Relaxed structures: Al5P2As2Sb

Films of Al5P2As2Sb with (11-20) faces were cut to different thicknesses. Each has the bulk's composition, and bare surfaces. Indices refer to the conventional cell of the ordered crystal (R3m). The in-plane lattice was held at the bulk's, and all atoms relaxed.

Al5P2As2Sb (R3m), relaxed in HSE06:
{"group": "R3m", "cell": {"a": 4.023, "c": 49.426}, "sites": [["Al", "3a", 0, 0, 0.2], ["Al", "3a", 0, 0, 0.4046], ["Al", "3a", 0, 0, 0.5997], ["Al", "3a", 0, 0, 0.8003], ["Al", "3a", 0, 0, 0.9957], ["As", "3a", 0, 0, 0.2498], ["As", "3a", 0, 0, 0.8502], ["P", "3a", 0, 0, 0.4525], ["P", "3a", 0, 0, 0.6478], ["Sb", "3a", 0, 0, 0.0493]]}

The (11-20) surface of Al5P2As2Sb (R3m), 4.0 Å film, relaxed in HSE06:
20
Lattice="16.6229 -0.0025 0 -0.9749 6.9079 0 0 0 15.0096" pbc="T T F"
Sb 1.8 3.983 5.981
As 8.646 2.585 6.294
As 11.575 5.338 6.289
P 15.441 1.13 6.465
P 4.77 6.799 6.462
Al -0.418 3.205 7.215
Al 13.357 0.498 7.272
Al 6.526 1.93 7.274
Al 9.451 4.666 7.254
Al 2.692 6.12 7.261
Al 3.18 2.666 7.748
Al 12.869 3.952 7.737
Al 6.039 5.384 7.735
Al 9.939 1.212 7.756
Al -0.906 6.658 7.794
P 5.257 3.345 8.548
P 14.954 4.584 8.545
As 12.062 1.885 8.72
As 8.158 6.039 8.716
Sb 2.287 0.529 9.029

The (11-20) surface of Al5P2As2Sb (R3m), 4.0 Å film, relaxed in PBEsol:
20
Lattice="16.6151 0.002 0 -0.9726 6.8914 0 0 0 15.0096" pbc="T T F"
Sb 1.787 3.99 5.973
As 8.637 2.588 6.278
As 11.566 5.33 6.273
P 15.429 1.135 6.444
P 4.763 6.788 6.445
Al -0.407 3.189 7.242
Al 13.356 0.492 7.29
Al 6.531 1.922 7.292
Al 9.455 4.654 7.273
Al 2.698 6.102 7.289
Al 9.941 1.208 7.737
Al 3.185 2.657 7.721
Al 12.87 3.937 7.72
Al 6.045 5.367 7.717
Al -0.894 6.634 7.768
P 5.249 3.342 8.565
P 14.943 4.581 8.565
As 12.053 1.884 8.736
As 8.151 6.034 8.732
Sb 2.273 0.545 9.037

The (11-20) surface of Al5P2As2Sb (R3m), 4.0 Å film, relaxed in r2SCAN:
20
Lattice="16.6519 0.0034 0 -0.9741 6.9024 0 0 0 15.0096" pbc="T T F"
Sb 1.805 3.977 5.98
As 8.661 2.588 6.306
As 11.597 5.334 6.301
P 15.469 1.131 6.469
P 4.78 6.8 6.466
Al -0.418 3.201 7.21
Al 13.382 0.499 7.268
Al 6.539 1.935 7.273
Al 9.47 4.668 7.25
Al 2.699 6.119 7.255
Al 12.895 3.95 7.741
Al 6.052 5.387 7.737
Al 9.957 1.217 7.759
Al 3.186 2.668 7.754
Al -0.905 6.653 7.799
P 5.267 3.349 8.543
P 14.982 4.582 8.541
As 12.084 1.883 8.709
As 8.174 6.039 8.704
Sb 2.292 0.526 9.029

The (11-20) surface of Al5P2As2Sb (R3m), 6.0 Å film, relaxed in HSE06:
30
Lattice="16.6229 -0.0025 0 -0.9749 6.9079 0 0 0 17.0192" pbc="T T F"
Sb 1.978 3.719 6.029
As 8.784 2.416 6.295
As 11.764 5.156 6.296
P 15.517 1.046 6.427
P 4.997 6.617 6.43
Al 2.762 6.101 6.769
Al 13.315 0.519 6.908
Al 16.135 3.248 6.915
Al 9.464 4.667 6.896
Al 6.506 1.921 6.951
Al 16.265 0.123 8.51
Sb 2.282 0.503 8.51
Al 9.586 1.565 8.51
As 12.049 1.875 8.51
Al 2.911 3.064 8.51
P 5.312 3.282 8.51
Al 12.584 4.309 8.51
P 14.979 4.603 8.51
Al 5.744 5.684 8.51
As 8.207 6.015 8.51
Al 13.315 0.519 10.111
Al 6.506 1.921 10.068
Al 16.135 3.248 10.105
Al 9.464 4.667 10.124
Al 2.762 6.101 10.25
P 15.517 1.046 10.592
P 4.997 6.617 10.59
As 8.784 2.416 10.725
As 11.764 5.156 10.723
Sb 1.978 3.719 10.99

The (11-20) surface of Al5P2As2Sb (R3m), 6.0 Å film, relaxed in PBEsol:
30
Lattice="16.6151 0.002 0 -0.9726 6.8914 0 0 0 17.0192" pbc="T T F"
Sb 1.983 3.701 6.024
As 8.786 2.403 6.281
As 11.771 5.134 6.284
P 15.512 1.043 6.41
P 5.003 6.594 6.417
Al 2.764 6.083 6.79
Al 13.31 0.515 6.924
Al 16.136 3.241 6.932
Al 9.471 4.65 6.912
Al 6.509 1.913 6.967
Al 16.234 0.145 8.51
Sb 2.264 0.521 8.51
Al 9.565 1.579 8.51
As 12.032 1.884 8.51
Al 2.903 3.088 8.51
P 5.305 3.288 8.51
Al 12.572 4.317 8.51
P 14.968 4.609 8.51
Al 5.734 5.685 8.51
As 8.199 6.01 8.51
Al 13.31 0.515 10.095
Al 6.509 1.913 10.052
Al 16.136 3.241 10.087
Al 9.471 4.65 10.107
Al 2.764 6.083 10.229
P 15.512 1.043 10.609
P 5.003 6.594 10.602
As 8.786 2.403 10.738
As 11.771 5.134 10.735
Sb 1.983 3.701 10.996

The (11-20) surface of Al5P2As2Sb (R3m), 6.0 Å film, relaxed in r2SCAN:
30
Lattice="16.6519 0.0034 0 -0.9741 6.9024 0 0 0 17.0192" pbc="T T F"
Sb 1.98 3.714 6.025
As 8.799 2.421 6.299
As 11.782 5.157 6.3
P 15.54 1.053 6.427
P 5.009 6.617 6.431
Al 2.773 6.098 6.757
Al 13.337 0.523 6.903
Al 6.522 1.925 6.946
Al 16.16 3.255 6.907
Al 9.482 4.669 6.89
Al 16.294 0.13 8.51
Sb 2.289 0.494 8.51
Al 9.609 1.565 8.51
As 12.072 1.873 8.51
Al 2.92 3.057 8.51
P 5.324 3.282 8.51
Al 12.607 4.305 8.51
P 15.005 4.605 8.51
Al 5.763 5.682 8.51
As 8.226 6.012 8.51
Al 13.337 0.523 10.117
Al 6.522 1.925 10.073
Al 16.16 3.255 10.112
Al 9.482 4.669 10.129
Al 2.773 6.098 10.262
P 15.54 1.053 10.592
P 5.009 6.617 10.589
As 8.799 2.421 10.72
As 11.782 5.157 10.719
Sb 1.98 3.714 10.995

The (11-20) surface of Al5P2As2Sb (R3m), 8.0 Å film, relaxed in HSE06:
40
Lattice="16.6229 -0.0025 0 -0.9749 6.9079 0 0 0 19.0288" pbc="T T F"
Sb 1.949 3.74 5.873
As 8.815 2.408 6.283
As 11.73 5.174 6.275
P 15.548 1.029 6.48
P 4.992 6.615 6.46
Al 2.777 6.026 6.844
Al 13.369 0.471 7.036
Al -0.406 3.209 7.03
Al 9.484 4.622 7.023
Al 6.587 1.878 7.08
Al 2.999 2.967 8.218
Al 9.679 1.492 8.394
Al 12.627 4.245 8.37
Al 16.343 0.045 8.465
P 5.354 3.237 8.544
P 14.996 4.552 8.541
Al 5.757 5.627 8.456
Sb 2.35 0.452 8.581
As 12.121 1.831 8.59
As 8.209 5.977 8.579
As 8.697 2.523 10.45
Sb 1.862 3.906 10.448
As 11.633 5.285 10.439
P 15.484 1.098 10.488
P 4.866 6.691 10.485
Al 6.245 2.173 10.573
Al 15.856 3.499 10.564
Al 9.192 4.946 10.634
Al 13.115 0.792 10.658
Al 2.512 6.421 10.811
Al 6.1 5.332 11.949
Al 9.971 1.168 12.006
Al 12.881 3.925 11.992
Al -0.894 6.663 11.999
Al 3.264 2.572 12.185
P 15.06 4.483 12.549
P 5.479 3.161 12.568
As 8.327 5.862 12.746
As 12.217 1.72 12.754
Sb 2.437 0.286 13.156

The (11-20) surface of Al5P2As2Sb (R3m), 8.0 Å film, relaxed in PBEsol:
40
Lattice="16.6151 0.002 0 -0.9726 6.8914 0 0 0 19.0288" pbc="T T F"
Sb 1.948 3.733 5.851
As 8.82 2.398 6.271
As 11.726 5.161 6.261
P 15.551 1.023 6.473
P 4.993 6.595 6.453
Al 2.778 6.001 6.881
Al 13.372 0.463 7.066
Al 6.6 1.866 7.109
Al -0.382 3.19 7.062
Al 9.489 4.603 7.053
Al 2.994 2.977 8.196
Al 9.67 1.498 8.393
Al 12.616 4.247 8.363
Al 16.325 0.054 8.472
P 5.345 3.237 8.547
P 14.984 4.55 8.542
Al 5.745 5.621 8.46
Sb 2.339 0.464 8.604
As 12.111 1.837 8.602
As 8.196 5.971 8.588
As 8.683 2.525 10.441
Sb 1.853 3.91 10.425
As 11.624 5.283 10.427
P 15.47 1.104 10.487
P 4.859 6.683 10.481
Al 6.231 2.176 10.569
Al 15.839 3.499 10.557
Al 9.184 4.944 10.636
Al 13.103 0.802 10.666
Al 2.508 6.422 10.833
Al 6.113 5.312 11.92
Al 9.975 1.158 11.976
Al 12.885 3.909 11.963
Al -0.868 6.636 11.967
Al 3.264 2.555 12.148
P 5.479 3.149 12.576
P 15.064 4.469 12.556
As 12.212 1.715 12.767
As 8.334 5.843 12.758
Sb 2.434 0.287 13.177

The (11-20) surface of Al5P2As2Sb (R3m), 8.0 Å film, relaxed in r2SCAN:
40
Lattice="16.6519 0.0034 0 -0.9741 6.9024 0 0 0 19.0288" pbc="T T F"
Sb 1.956 3.73 5.872
As 8.83 2.411 6.292
As 11.75 5.173 6.284
P 15.57 1.035 6.481
P 5.005 6.614 6.462
Al 2.787 6.023 6.823
Al 13.388 0.478 7.024
Al -0.414 3.211 7.014
Al 9.5 4.627 7.01
Al 6.598 1.885 7.067
Al 3.007 2.966 8.226
Al 9.699 1.494 8.399
Al 12.65 4.244 8.376
Al 16.372 0.051 8.464
P 5.367 3.237 8.54
P 15.023 4.553 8.537
Al 5.777 5.626 8.456
Sb 2.356 0.446 8.565
As 12.141 1.83 8.582
As 8.23 5.974 8.572
As 11.654 5.282 10.447
P 15.51 1.102 10.492
As 8.717 2.523 10.457
Sb 1.868 3.897 10.464
P 4.88 6.689 10.489
Al 6.264 2.175 10.573
Al 15.885 3.503 10.565
Al 9.212 4.945 10.629
Al 13.137 0.793 10.653
Al 2.52 6.417 10.803
Al 9.987 1.176 12.019
Al 12.9 3.929 12.004
Al 6.111 5.336 11.962
Al -0.901 6.662 12.015
Al 3.274 2.572 12.205
P 15.082 4.486 12.548
P 5.492 3.163 12.567
As 12.238 1.722 12.744
As 8.343 5.863 12.737
Sb 2.443 0.279 13.157
